Relaxed structures: Al2BAs3

Biaxial strain was applied to Al2BAs3 in the (110) plane. Positive strain is tensile. Indices refer to the conventional cell of the ordered crystal (I-4m2). On the cubic axes of the simpler crystal in which B and Al aren't told apart, (110) is of the type {100}. The atoms and the rest of the lattice relaxed, so that the only stress is the imposed one.

Al2BAs3 (I-4m2), relaxed in PBEsol (GPAW):
{"group": "I-4m2", "cell": {"a": 3.767, "c": 16.623}, "sites": [["Al", "4e", 0, 0, 0.1596], ["As", "2c", 0, 0.5, 0.25], ["As", "4f", 0, 0.5, 0.5677], ["B", "2b", 0, 0, 0.5]]}

Al2BAs3 (I-4m2), relaxed in LDA (Quantum ESPRESSO):
{"group": "I-4m2", "cell": {"a": 3.738, "c": 16.48}, "sites": [["Al", "4e", 0, 0, 0.1597], ["As", "2c", 0, 0.5, 0.25], ["As", "4f", 0, 0.5, 0.5679], ["B", "2b", 0, 0, 0.5]]}

Al2BAs3 (I-4m2), relaxed in PBEsol+D3(BJ) (SIESTA):
{"group": "I-4m2", "cell": {"a": 3.753, "c": 16.56}, "sites": [["Al", "4e", 0, 0, 0.1599], ["As", "2c", 0, 0.5, 0.25], ["As", "4f", 0, 0.5, 0.5681], ["B", "2b", 0, 0, 0.5]]}

Al2BAs3 (I-4m2), -0.5% biaxial strain in the (110) plane, relaxed in PBEsol (GPAW):
{"group": "F222", "cell": {"a": 5.3, "b": 5.353, "c": 16.54}, "sites": [["Al", "8g", 0, 0, 0.1596], ["As", "4d", 0.25, 0.25, 0.75], ["As", "8h", 0.25, 0.25, 0.0677], ["B", "4b", 0, 0, 0.5]]}

Al2BAs3 (I-4m2), -0.5% biaxial strain in the (110) plane, relaxed in LDA (Quantum ESPRESSO):
{"group": "F222", "cell": {"a": 5.261, "b": 5.313, "c": 16.398}, "sites": [["Al", "8g", 0, 0, 0.1597], ["As", "4d", 0.25, 0.25, 0.75], ["As", "8h", 0.25, 0.25, 0.0679], ["B", "4b", 0, 0, 0.5]]}

Al2BAs3 (I-4m2), -0.5% biaxial strain in the (110) plane, relaxed in PBEsol+D3(BJ) (SIESTA):
{"group": "F222", "cell": {"a": 5.281, "b": 5.334, "c": 16.477}, "sites": [["Al", "8g", 0, 0, 0.1599], ["As", "4d", 0.25, 0.25, 0.75], ["As", "8h", 0.25, 0.25, 0.0681], ["B", "4b", 0, 0, 0.5]]}

Al2BAs3 (I-4m2), -1% biaxial strain in the (110) plane, relaxed in PBEsol (GPAW):
{"group": "F222", "cell": {"a": 5.273, "b": 5.378, "c": 16.457}, "sites": [["Al", "8g", 0, 0, 0.1596], ["As", "4d", 0.25, 0.25, 0.75], ["As", "8h", 0.25, 0.25, 0.0677], ["B", "4b", 0, 0, 0.5]]}

Al2BAs3 (I-4m2), -1% biaxial strain in the (110) plane, relaxed in LDA (Quantum ESPRESSO):
{"group": "F222", "cell": {"a": 5.234, "b": 5.338, "c": 16.316}, "sites": [["Al", "8g", 0, 0, 0.1597], ["As", "4d", 0.25, 0.25, 0.75], ["As", "8h", 0.25, 0.25, 0.0679], ["B", "4b", 0, 0, 0.5]]}

Al2BAs3 (I-4m2), -1% biaxial strain in the (110) plane, relaxed in PBEsol+D3(BJ) (SIESTA):
{"group": "F222", "cell": {"a": 5.255, "b": 5.361, "c": 16.394}, "sites": [["Al", "8g", 0, 0, 0.1598], ["As", "4d", 0.25, 0.25, 0.75], ["As", "8h", 0.25, 0.25, 0.068], ["B", "4b", 0, 0, 0.5]]}

Al2BAs3 (I-4m2), -1.5% biaxial strain in the (110) plane, relaxed in PBEsol (GPAW):
{"group": "F222", "cell": {"a": 5.247, "b": 5.404, "c": 16.373}, "sites": [["Al", "8g", 0, 0, 0.1596], ["As", "4d", 0.25, 0.25, 0.75], ["As", "8h", 0.25, 0.25, 0.0676], ["B", "4b", 0, 0, 0.5]]}

Al2BAs3 (I-4m2), -1.5% biaxial strain in the (110) plane, relaxed in LDA (Quantum ESPRESSO):
{"group": "F222", "cell": {"a": 5.208, "b": 5.363, "c": 16.233}, "sites": [["Al", "8g", 0, 0, 0.1597], ["As", "4d", 0.25, 0.25, 0.75], ["As", "8h", 0.25, 0.25, 0.0679], ["B", "4b", 0, 0, 0.5]]}

Al2BAs3 (I-4m2), -1.5% biaxial strain in the (110) plane, relaxed in PBEsol+D3(BJ) (SIESTA):
{"group": "F222", "cell": {"a": 5.228, "b": 5.387, "c": 16.312}, "sites": [["Al", "8g", 0, 0, 0.1598], ["As", "4d", 0.25, 0.25, 0.75], ["As", "8h", 0.25, 0.25, 0.068], ["B", "4b", 0, 0, 0.5]]}

Al2BAs3 (I-4m2), -1.5% biaxial strain in the (110) plane, other dimensions held, relaxed in PBEsol (GPAW):
{"group": "F222", "cell": {"a": 5.247, "b": 5.327, "c": 16.373}, "sites": [["Al", "8g", 0, 0, 0.1596], ["As", "4d", 0.25, 0.25, 0.75], ["As", "8h", 0.25, 0.25, 0.0675], ["B", "4b", 0, 0, 0.5]]}

Al2BAs3 (I-4m2), -1.5% biaxial strain in the (110) plane, other dimensions held, relaxed in LDA (Quantum ESPRESSO):
{"group": "F222", "cell": {"a": 5.208, "b": 5.287, "c": 16.233}, "sites": [["Al", "8g", 0, 0, 0.1597], ["As", "4d", 0.25, 0.25, 0.75], ["As", "8h", 0.25, 0.25, 0.0678], ["B", "4b", 0, 0, 0.5]]}

Al2BAs3 (I-4m2), -1.5% biaxial strain in the (110) plane, other dimensions held, relaxed in PBEsol+D3(BJ) (SIESTA):
{"group": "F222", "cell": {"a": 5.228, "b": 5.308, "c": 16.312}, "sites": [["Al", "8g", 0, 0, 0.1598], ["As", "4d", 0.25, 0.25, 0.75], ["As", "8h", 0.25, 0.25, 0.0679], ["B", "4b", 0, 0, 0.5]]}
